Relaxed structures: Pb3Zr2TiO9

In Pb3Zr2TiO9, every Ti atom was replaced by Sn or Hf. Each began in the structure of Pb3Zr2TiO9, and the atoms and the lattice relaxed within its symmetry.

Pb3Zr2HfO9 (Pm), held on the lattice of Pb3Zr2TiO9, relaxed in PBEsol (VASP):
{"group": "Pm", "cell": {"a": 4.213, "b": 4.055, "c": 12.175, "beta": 91.11}, "sites": [["Hf", "1b", 0.4998, 0.5, 0.1612], ["O", "1a", 0.5599, 0, 0.1515], ["O", "1a", 0.5673, 0, 0.818], ["O", "1a", 0.5685, 0, 0.4841], ["O", "1b", 0.0264, 0.5, 0.8183], ["O", "1b", 0.0267, 0.5, 0.4831], ["O", "1b", 0.028, 0.5, 0.1516], ["O", "1b", 0.5693, 0.5, 0.9932], ["O", "1b", 0.5693, 0.5, 0.3238], ["O", "1b", 0.5711, 0.5, 0.6585], ["Pb", "1a", 0.9447, 0, 0.6753], ["Pb", "1a", 0.9471, 0, 0.341], ["Pb", "1a", 0.9484, 0, 0.0102], ["Zr", "1b", 0.497, 0.5, 0.8289], ["Zr", "1b", 0.4973, 0.5, 0.4942]]}
